Tetragonal Zn4GeSTe4 from first principles

This crystal was modelled from Pb4SnSTe4 (I4mm; itself made from PbTe by substitution) by replacing Sn by Ge, then replacing Pb by Zn.

How was it computed?
PBEsol: plane-wave DFT, gave the structure
HSE06: hybrid DFT, at the PBEsol geometry
SevenNet-0: machine-learned potential, relaxed for itself
r2SCAN: meta-GGA DFT, relaxed for itself

Computing times, on virtual CPUs of a shared Intel Xeon server
Method | k-points | One run
PBEsol | 8×8×8 | 82 s on 4 CPUs
r2SCAN | 8×8×8 | 2.7 min on 1 CPU
HSE06 | 8×8×8 | 3.3 min on 16 CPUs
HSE12 | 4×4×4 | 3 min on 2 CPUs
SevenNet-0 | n/a | under 1 s on 1 CPU
One run is the wall time to compute the 10-atom cell from scratch, at fixed geometry with those k-points, plus any analysis of its bands, orbitals and charges, which differs between methods.

A machine-learned potential finds that this structure, once disturbed, distorts and gains at least 163 meV per atom. The formation energy's elemental references include the S8 molecule. HSE06 tends to make a metal's bands too wide and its moments too large, so a GGA is often nearer to measurement. The density of states is a broadened average over interpolated bands, and can be 20% or more from the value at the Fermi level itself.

Where are the atoms?
{"space_group": "I4mm (No. 107)", "abc_angstrom": [3.881, 3.881, 30.492], "angles": [90, 90, 90], "sites": [["S", "2a", 0, 0, 0.3905], ["Ge", "2a", 0, 0, 0.3148], ["Te", "2a", 0, 0, 0.9842], ["Te", "2a", 0, 0, 0.5907], ["Te", "2a", 0, 0, 0.1972], ["Te", "2a", 0, 0, 0.8012], ["Zn", "2a", 0, 0, 0.1095], ["Zn", "2a", 0, 0, 0.7102], ["Zn", "2a", 0, 0, 0.8981], ["Zn", "2a", 0, 0, 0.5036]]}

What is known of its stability?
At 0 K, SevenNet-0 finds it unstable, with imaginary vibration at the zone centre (down to 134i cm⁻¹).

What does the calculation predict?
Property | PBEsol | HSE06 | SevenNet-0 | r2SCAN
Formation energy (eV/atom) | −0.187 | n/a | −0.269 | −0.252
Volume per atom (Å³) | 22.96 | n/a | 24.95 | 23.92
Density of states at E_F (states/eV per atom) | 0.32 | 0.22 | n/a | 0.28

It has no band gap in PBEsol. It has none in HSE06 either.